Relaxed structures: Hf3TiBi2P2

The amount of O in Hf3TiBi2P2 was varied, by putting it in place of one P atom (next to 3 Hf and 3 Ti) in cells of 32 and 16 atoms. In each cell the atoms and the lattice relaxed.

Hf3TiBi2P2 (P3m1), relaxed in LDA (GPAW):
{"group": "P3m1", "cell": {"a": 3.726, "c": 13.073}, "sites": [["Bi", "1a", 0, 0, 0.3322], ["Bi", "1b", "1/3", "2/3", 0.8446], ["Hf", "1a", 0, 0, 0.6904], ["Hf", "1a", 0, 0, 0.9993], ["Hf", "1b", "1/3", "2/3", 0.4886], ["P", "1c", "2/3", "1/3", 0.1011], ["P", "1c", "2/3", "1/3", 0.5896], ["Ti", "1b", "1/3", "2/3", 0.1886]]}

Hf3TiBi2P2 (P3m1), relaxed in r2SCAN+SOC (our DFT code):
{"group": "P3m1", "cell": {"a": 3.797, "c": 13.196}, "sites": [["Bi", "1a", 0, 0, 0.3332], ["Bi", "1b", "1/3", "2/3", 0.8444], ["Hf", "1a", 0, 0, 0.6899], ["Hf", "1a", 0, 0, 0.9994], ["Hf", "1b", "1/3", "2/3", 0.4896], ["P", "1c", "2/3", "1/3", 0.1], ["P", "1c", "2/3", "1/3", 0.5899], ["Ti", "1b", "1/3", "2/3", 0.1881]]}

Hf3TiBi2P2 (P3m1), relaxed in HISS+SOC (our DFT code):
{"group": "P3m1", "cell": {"a": 3.773, "c": 13.132}, "sites": [["Bi", "1a", 0, 0, 0.3317], ["Bi", "1b", "1/3", "2/3", 0.8448], ["Hf", "1a", 0, 0, 0.0001], ["Hf", "1a", 0, 0, 0.6903], ["Hf", "1b", "1/3", "2/3", 0.4886], ["P", "1c", "2/3", "1/3", 0.1014], ["P", "1c", "2/3", "1/3", 0.5895], ["Ti", "1b", "1/3", "2/3", 0.188]]}

O substituting for P (next to 3 Hf and 3 Ti) in Hf3TiBi2P2 (P3m1), 12.5% O, relaxed in r2SCAN (our DFT code):
{"group": "P3m1", "cell": {"a": 7.529, "c": 13.2}, "sites": [["Bi", "1b", "1/3", "2/3", 0.8509], ["Bi", "1c", "2/3", "1/3", 0.3269], ["Bi", "3d", 0.1649, 0.3298, 0.3315], ["Bi", "3d", 0.3314, 0.1657, 0.8466], ["Hf", "1b", "1/3", "2/3", 0.4875], ["Hf", "1c", "2/3", "1/3", 0.0018], ["Hf", "1c", "2/3", "1/3", 0.6919], ["Hf", "3d", 0.1584, 0.3168, 0.0061], ["Hf", "3d", 0.1679, 0.3357, 0.6913], ["Hf", "3d", 0.3361, 0.168, 0.4892], ["O", "1a", 0, 0, 0.0906], ["P", "1a", 0, 0, 0.5901], ["P", "3d", 0.0001, 0.5, 0.1015], ["P", "3d", 0.0005, 0.5002, 0.5901], ["Ti", "1b", "1/3", "2/3", 0.187], ["Ti", "3d", 0.3092, 0.1546, 0.1806]]}

O substituting for P (next to 3 Hf and 3 Ti) in Hf3TiBi2P2 (P3m1), 12.5% O, relaxed in PBEsol (our DFT code):
{"group": "P3m1", "cell": {"a": 7.429, "c": 13.193}, "sites": [["Bi", "1b", "1/3", "2/3", 0.8514], ["Bi", "1c", "2/3", "1/3", 0.3238], ["Bi", "3d", 0.1652, 0.3305, 0.3309], ["Bi", "3d", 0.3316, 0.1658, 0.8469], ["Hf", "1b", "1/3", "2/3", 0.4875], ["Hf", "1c", "2/3", "1/3", 0.0027], ["Hf", "1c", "2/3", "1/3", 0.6919], ["Hf", "3d", 0.1583, 0.3166, 0.0064], ["Hf", "3d", 0.1676, 0.3351, 0.6912], ["Hf", "3d", 0.3369, 0.1685, 0.4889], ["O", "1a", 0, 0, 0.0918], ["P", "1a", 0, 0, 0.5894], ["P", "3d", 0.0005, 0.5002, 0.5902], ["P", "3d", 0.5006, 0.0012, 0.1036], ["Ti", "1b", "1/3", "2/3", 0.1868], ["Ti", "3d", 0.3, 0.15, 0.1794]]}

O substituting for P (next to 3 Hf and 3 Ti) in Hf3TiBi2P2 (P3m1), 12.5% O, relaxed in r2SCAN+SOC (our DFT code):
{"group": "P3m1", "cell": {"a": 7.53, "c": 13.163}, "sites": [["Bi", "1b", "1/3", "2/3", 0.8511], ["Bi", "1c", "2/3", "1/3", 0.3273], ["Bi", "3d", 0.165, 0.33, 0.3316], ["Bi", "3d", 0.3313, 0.1657, 0.8464], ["Hf", "1b", "1/3", "2/3", 0.4877], ["Hf", "1c", "2/3", "1/3", 0.0019], ["Hf", "1c", "2/3", "1/3", 0.6917], ["Hf", "3d", 0.1581, 0.3162, 0.0063], ["Hf", "3d", 0.168, 0.336, 0.6911], ["Hf", "3d", 0.3361, 0.168, 0.4894], ["O", "1a", 0, 0, 0.091], ["P", "1a", 0, 0, 0.5902], ["P", "3d", 0.0002, 0.5001, 0.1013], ["P", "3d", 0.0003, 0.5002, 0.5902], ["Ti", "1b", "1/3", "2/3", 0.1867], ["Ti", "3d", 0.3096, 0.1548, 0.1804]]}

O substituting for P (next to 3 Hf and 3 Ti) in Hf3TiBi2P2 (P3m1), 12.5% O, relaxed in HSE06 (our DFT code):
{"group": "P3m1", "cell": {"a": 7.496, "c": 13.189}, "sites": [["Bi", "1b", "1/3", "2/3", 0.851], ["Bi", "1c", "2/3", "1/3", 0.3259], ["Bi", "3d", 0.165, 0.33, 0.3303], ["Bi", "3d", 0.3314, 0.1657, 0.8469], ["Hf", "1b", "1/3", "2/3", 0.4868], ["Hf", "1c", "2/3", "1/3", 0.0025], ["Hf", "1c", "2/3", "1/3", 0.6922], ["Hf", "3d", 0.1587, 0.3174, 0.0066], ["Hf", "3d", 0.1678, 0.3356, 0.6916], ["Hf", "3d", 0.3362, 0.1681, 0.4885], ["O", "1a", 0, 0, 0.0908], ["P", "1a", 0, 0, 0.5898], ["P", "3d", 0.0004, 0.5002, 0.5899], ["P", "3d", 0.5, 0.0001, 0.103], ["Ti", "1b", "1/3", "2/3", 0.1868], ["Ti", "3d", 0.3074, 0.1537, 0.1804]]}

O substituting for P (next to 3 Hf and 3 Ti) in Hf3TiBi2P2 (P3m1), 25% O, relaxed in r2SCAN (our DFT code):
16
Lattice="1.8662 -3.2324 0 -3.7325 0 0 0 0 -26.3033" pbc="T T T"
Bi -1.866 -1.077 -24.49
Hf 0 0 -22.391
P 0 -2.155 -21.05
Hf -1.866 -1.077 -19.699
Bi 0 0 -17.6
Ti -1.866 -1.077 -15.66
P 0 -2.155 -14.477
Hf 0 0 -13.117
Bi -1.866 -1.077 -11.04
Hf 0 0 -8.971
P 0 -2.155 -7.621
Hf -1.866 -1.077 -6.276
Bi 0 0 -4.168
Ti -1.866 -1.077 -2.224
O 0 -2.155 -1.219
Hf 0 0 -0.286

O substituting for P (next to 3 Hf and 3 Ti) in Hf3TiBi2P2 (P3m1), 25% O, relaxed in PBEsol (our DFT code):
16
Lattice="1.8375 -3.1826 0 -3.6749 0 0 0 0 -26.4418" pbc="T T T"
Bi -1.837 -1.061 -24.611
Hf 0 0 -22.49
P 0 -2.122 -21.141
Hf -1.837 -1.061 -19.783
Bi 0 0 -17.673
Ti -1.837 -1.061 -15.735
P 0 -2.122 -14.566
Hf 0 0 -13.197
Bi -1.837 -1.061 -11.11
Hf 0 0 -9.03
P 0 -2.122 -7.675
Hf -1.837 -1.061 -6.323
Bi 0 0 -4.19
Ti -1.837 -1.061 -2.227
O 0 -2.122 -1.253
Hf 0 0 -0.286

O substituting for P (next to 3 Hf and 3 Ti) in Hf3TiBi2P2 (P3m1), 25% O, relaxed in LDA (GPAW):
16
Lattice="1.8246 -3.1603 0 -3.6492 0 0 0 0 -26.142" pbc="T T T"
Bi -1.825 -1.053 -24.344
Hf 0 0 -22.255
P 0 -2.107 -20.913
Hf -1.825 -1.053 -19.563
Bi 0 0 -17.48
Ti -1.825 -1.053 -15.567
P 0 -2.107 -14.403
Hf 0 0 -13.039
Bi -1.825 -1.053 -10.978
Hf 0 0 -8.924
P 0 -2.107 -7.576
Hf -1.825 -1.053 -6.231
Bi 0 0 -4.13
Ti -1.825 -1.053 -2.194
O 0 -2.107 -1.235
Hf 0 0 -0.289

O substituting for P (next to 3 Hf and 3 Ti) in Hf3TiBi2P2 (P3m1), 25% O, relaxed in r2SCAN+SOC (our DFT code):
16
Lattice="1.8668 -3.2334 0 -3.7336 0 0 0 0 -26.2388" pbc="T T T"
Bi -1.867 -1.078 -24.43
Hf 0 0 -22.334
P 0 -2.156 -20.998
Hf -1.867 -1.078 -19.654
Bi 0 0 -17.559
Ti -1.867 -1.078 -15.62
P 0 -2.156 -14.441
Hf 0 0 -13.085
Bi -1.867 -1.078 -11.013
Hf 0 0 -8.946
P 0 -2.156 -7.602
Hf -1.867 -1.078 -6.262
Bi 0 0 -4.159
Ti -1.867 -1.078 -2.219
O 0 -2.156 -1.216
Hf 0 0 -0.285

O substituting for P (next to 3 Hf and 3 Ti) in Hf3TiBi2P2 (P3m1), 25% O, relaxed in HSE06 (our DFT code):
16
Lattice="1.8584 -3.2189 0 -3.7169 0 0 0 0 -26.3028" pbc="T T T"
Bi -1.858 -1.073 -24.484
Hf 0 0 -22.387
P 0 -2.146 -21.04
Hf -1.858 -1.073 -19.684
Bi 0 0 -17.58
Ti -1.858 -1.073 -15.661
P 0 -2.146 -14.498
Hf 0 0 -13.129
Bi -1.858 -1.073 -11.052
Hf 0 0 -8.983
P 0 -2.146 -7.627
Hf -1.858 -1.073 -6.275
Bi 0 0 -4.165
Ti -1.858 -1.073 -2.222
O 0 -2.146 -1.214
Hf 0 0 -0.285

O substituting for P (next to 3 Hf and 3 Ti) in Hf3TiBi2P2 (P3m1), 25% O, relaxed in HISS+SOC (our DFT code):
16
Lattice="1.8591 -3.2201 0 -3.7183 0 0 0 0 -26.0554" pbc="T T T"
Bi -1.859 -1.073 -24.255
Hf 0 0 -22.183
P 0 -2.147 -20.849
Hf -1.859 -1.073 -19.508
Bi 0 0 -17.422
Ti -1.859 -1.073 -15.516
P 0 -2.147 -14.365
Hf 0 0 -13.009
Bi -1.859 -1.073 -10.949
Hf 0 0 -8.896
P 0 -2.147 -7.552
Hf -1.859 -1.073 -6.214
Bi 0 0 -4.127
Ti -1.859 -1.073 -2.203
O 0 -2.147 -1.167
Hf 0 0 -0.281
